Relaxed structures: AcFBrI

In a sheet of AcFBrI, one F atom in 9 was replaced by O, S or Cl. All runs used one cell of 36 atoms, in which the atoms and the in-plane lattice relaxed.

A sheet of AcFBrI, relaxed in r2SCAN:
36
Lattice="13.2486 0 0 -6.6243 11.4736 0 0 0 17.2975" pbc="T T F"
I 0 0 6.52
I 4.416 0 6.52
I 8.832 0 6.52
I -2.208 3.825 6.52
I 2.208 3.825 6.52
I 6.624 3.825 6.52
I -4.416 7.649 6.52
I 0 7.649 6.52
I 4.416 7.649 6.52
Ac 2.208 1.275 8.814
Ac 6.624 1.275 8.814
Ac 11.04 1.275 8.814
F 0 2.55 8.826
F 4.416 2.55 8.826
F 8.832 2.55 8.826
Ac 0 5.099 8.814
Ac 4.416 5.099 8.814
Ac 8.832 5.099 8.814
F -2.208 6.374 8.826
F 2.208 6.374 8.826
F 6.624 6.374 8.826
Ac -2.208 8.924 8.814
Ac 2.208 8.924 8.814
Ac 6.624 8.924 8.814
F -4.416 10.199 8.826
F 0 10.199 8.826
F 4.416 10.199 8.826
Br 0 0 10.778
Br 4.416 0 10.778
Br 8.832 0 10.778
Br -2.208 3.825 10.778
Br 2.208 3.825 10.778
Br 6.624 3.825 10.778
Br -4.416 7.649 10.778
Br 0 7.649 10.778
Br 4.416 7.649 10.778

O substituting for F in a sheet of AcFBrI, 1 in 9, relaxed in r2SCAN:
36
Lattice="13.1391 0 0 -6.5695 11.3788 0 0 0 17.2975" pbc="T T F"
I 2.227 3.815 6.432
I 10.912 3.815 6.432
I 6.57 11.335 6.432
I 4.372 0.005 6.485
I 8.767 0.005 6.485
I 6.57 3.782 6.467
I -4.37 7.591 6.467
I 0 7.577 6.485
I 4.37 7.591 6.467
Ac 6.57 1.269 8.843
F 4.373 2.544 8.806
F 8.766 2.544 8.806
Ac 4.376 5.055 8.822
Ac 8.764 5.055 8.822
F -2.199 6.308 8.806
F 2.199 6.308 8.806
F 6.57 6.322 8.793
Ac -2.194 8.848 8.843
Ac 2.194 8.848 8.843
Ac 6.57 8.855 8.822
F -4.396 10.113 8.806
F 0 10.114 8.802
F 4.396 10.113 8.806
Ac 2.054 1.342 8.872
Ac 11.085 1.342 8.872
O 0 2.529 8.862
Ac 0 4.901 8.872
Br 4.38 0 10.792
Br 8.759 0 10.792
Br 6.57 3.805 10.796
Br 0 7.586 10.792
Br 4.391 7.58 10.796
Br 8.749 7.58 10.796
Br 2.286 3.849 10.871
Br 10.853 3.849 10.871
Br 6.57 11.268 10.871

O substituting for F in a sheet of AcFBrI, 1 in 9, relaxed in PBEsol:
36
Lattice="12.9794 0 0 -6.4897 11.2405 0 0 0 17.2975" pbc="T T F"
I 4.317 0.005 6.516
I 8.662 0.005 6.516
I 6.49 3.735 6.495
I 2.201 3.768 6.465
I 10.779 3.768 6.465
I -4.316 7.5 6.495
I 0 7.483 6.516
I 4.316 7.5 6.495
I 6.49 11.197 6.465
Ac 6.49 1.254 8.842
F 4.321 2.512 8.804
F 8.658 2.512 8.804
Ac 4.323 4.994 8.821
Ac 8.657 4.994 8.821
F -2.172 6.233 8.804
F 2.172 6.233 8.804
F 6.49 6.245 8.789
Ac -2.167 8.74 8.842
Ac 2.167 8.74 8.842
Ac 6.49 8.747 8.821
F -4.341 9.989 8.804
F 0 9.992 8.8
F 4.341 9.989 8.804
Ac 2.036 1.322 8.865
Ac 10.944 1.322 8.865
O 0 2.498 8.853
Ac 0 4.849 8.865
Br 4.325 0.001 10.771
Br 8.654 0.001 10.771
Br 2.253 3.799 10.841
Br 6.49 3.76 10.776
Br 10.726 3.799 10.841
Br 0 7.492 10.771
Br 4.338 7.487 10.776
Br 8.641 7.487 10.776
Br 6.49 11.137 10.841

S substituting for F in a sheet of AcFBrI, 1 in 9, spin-polarized, relaxed in r2SCAN:
36
Lattice="13.4489 0 0 -6.7244 11.6471 0 0 0 17.2975" pbc="T T F"
I 6.724 3.889 6.549
I 0 7.824 6.486
I 4.489 7.761 6.549
I 8.96 7.761 6.549
I -2.191 11.618 6.486
I 2.191 11.618 6.486
I 2.309 3.921 6.551
I 11.14 3.921 6.551
I 6.724 11.569 6.551
S 0 2.588 8.705
Ac 2.443 1.178 8.832
Ac 11.006 1.178 8.832
Ac 6.724 1.285 8.804
F 4.551 2.552 8.835
F 8.897 2.552 8.835
Ac 4.495 5.184 8.829
Ac 8.954 5.184 8.829
Ac 0 5.41 8.832
F -2.244 6.548 8.835
F 2.244 6.548 8.835
F 6.724 6.471 8.84
Ac 6.724 9.045 8.829
Ac -2.234 9.063 8.804
Ac 2.234 9.063 8.804
F -4.417 10.312 8.835
F 4.417 10.312 8.835
F 0 10.353 8.785
Br 2.317 3.926 10.746
Br 11.132 3.926 10.746
Br 6.724 11.56 10.746
Br 6.724 3.88 10.755
Br -4.481 7.766 10.755
Br 4.481 7.766 10.755
Br 0 7.88 10.814
Br -2.142 11.589 10.814
Br 2.142 11.589 10.814

S substituting for F in a sheet of AcFBrI, 1 in 9, spin-polarized, relaxed in PBEsol:
36
Lattice="13.2751 0 0 -6.6375 11.4966 0 0 0 17.2975" pbc="T T F"
I 0 7.736 6.515
I -2.15 11.461 6.515
I 2.15 11.461 6.515
I 6.638 3.843 6.588
I 2.3 3.883 6.568
I 10.975 3.883 6.568
I 4.434 7.659 6.588
I 8.841 7.659 6.588
I 6.638 11.395 6.568
S 0 2.555 8.602
Ac 2.405 1.167 8.814
Ac 10.871 1.167 8.814
Ac 6.638 1.268 8.815
F 4.491 2.529 8.842
F 8.784 2.529 8.842
Ac 4.437 5.116 8.841
Ac 8.839 5.116 8.841
Ac 0 5.331 8.814
F -2.223 6.457 8.842
F 2.223 6.457 8.842
Ac -2.204 8.946 8.815
Ac 2.204 8.946 8.815
Ac 6.638 8.928 8.841
F -4.369 10.175 8.842
F 0 10.219 8.796
F 4.369 10.175 8.842
F 6.638 6.387 8.854
Br 2.238 3.847 10.696
Br 6.638 3.829 10.747
Br 11.037 3.847 10.696
Br -4.422 7.666 10.747
Br 4.422 7.666 10.747
Br 6.638 11.467 10.696
Br 0 7.772 10.795
Br -2.119 11.443 10.795
Br 2.119 11.443 10.795

Cl substituting for F in a sheet of AcFBrI, 1 in 9, relaxed in r2SCAN:
36
Lattice="13.4446 0 0 -6.7223 11.6434 0 0 0 17.2975" pbc="T T F"
I 4.479 0.002 6.469
I 8.966 0.002 6.469
I 6.722 3.86 6.458
I -4.463 7.773 6.458
I 0 7.759 6.469
I 4.463 7.773 6.458
I 0 0.113 6.672
I -2.143 3.825 6.672
I 2.143 3.825 6.672
Ac 6.722 1.286 8.734
Ac 4.503 5.187 8.743
Ac 8.942 5.187 8.743
F 6.722 6.469 8.735
Ac 6.722 9.032 8.743
Ac -2.234 9.06 8.734
Ac 2.234 9.06 8.734
F 0 10.35 8.714
F 4.532 2.529 8.778
F 8.912 2.529 8.778
F -2.216 6.542 8.778
F 2.216 6.542 8.778
F -4.406 10.335 8.778
F 4.406 10.335 8.778
Ac 2.417 1.192 8.908
Ac 11.028 1.192 8.908
Ac 0 5.378 8.908
Cl 0 2.587 9.577
Br 6.722 3.884 10.658
Br 4.484 7.761 10.658
Br 8.96 7.761 10.658
Br 2.566 4.069 10.833
Br 10.879 4.069 10.833
Br 0 7.896 10.773
Br 6.722 11.268 10.833
Br -2.125 11.577 10.773
Br 2.125 11.577 10.773

Cl substituting for F in a sheet of AcFBrI, 1 in 9, relaxed in PBEsol:
36
Lattice="13.27 0 0 -6.635 11.4922 0 0 0 17.2975" pbc="T T F"
I 4.409 0.008 6.501
I 8.861 0.008 6.501
I 6.635 3.801 6.468
I 0 7.645 6.501
I -4.398 7.676 6.468
I 4.398 7.676 6.468
I 0 0.153 6.716
I -2.079 3.754 6.716
I 2.079 3.754 6.716
Ac 6.635 1.269 8.727
Ac 4.443 5.119 8.723
Ac 8.827 5.119 8.723
F 6.635 6.385 8.707
Ac -2.205 8.942 8.727
Ac 2.205 8.942 8.727
Ac 6.635 8.916 8.723
F 0 10.215 8.698
F 4.471 2.505 8.771
F 8.799 2.505 8.771
F -2.193 6.45 8.771
F 2.193 6.45 8.771
F -4.357 10.199 8.771
F 4.357 10.199 8.771
Ac 2.376 1.182 8.93
Ac 10.894 1.182 8.93
Ac 0 5.298 8.93
Cl 0 2.554 9.661
Br 6.635 3.843 10.623
Br 4.434 7.655 10.623
Br 8.836 7.655 10.623
Br 2.54 4.02 10.81
Br 10.73 4.02 10.81
Br 0 7.806 10.751
Br 6.635 11.113 10.81
Br -2.087 11.42 10.751
Br 2.087 11.42 10.751
